Computed properties of AuInSn (I4mm)

AuInSn was modelled from CuInSn (Fmm2; itself made from In by substitution) by replacing Cu by Au.

Method
Structure relaxed by PBE+D3(BJ) in the program VASP.

Computing times, on virtual CPUs of a shared server
Method | k-points | One run
PBE+D3(BJ) (VASP) | 11×11×11 | 73 s on 1 CPU
One run is the wall time to compute the 3-atom cell from scratch, at fixed geometry with those k-points, plus any analysis of its bands, orbitals and charges, which differs between methods.

The density of states is a broadened average over interpolated bands, and can be 20% or more from the value at the Fermi level itself. The Fermi velocity is from interpolated bands, which at times puts it 10 to 20% too low.

Structure
The crystal is tetragonal (I4mm). Its primitive cell in fractional coordinates:
a, b, c = 3.293, 3.293, 6.649 Å; α, β, γ = 104.34°, 75.66°, 90°
Au 0.6679 0.3321 0.6641
In 0.3176 0.6824 0.3648
Sn 0.0144 0.9856 0.9711

Properties
Property | PBE+D3(BJ)
Formation energy (eV/atom) | −0.085
Volume per atom (Å³) | 22.51
Density of states at E_F (states/eV per atom) | 0.49
Mean Fermi velocity (10⁵ m/s) | 10.2

It has no band gap in PBE+D3(BJ).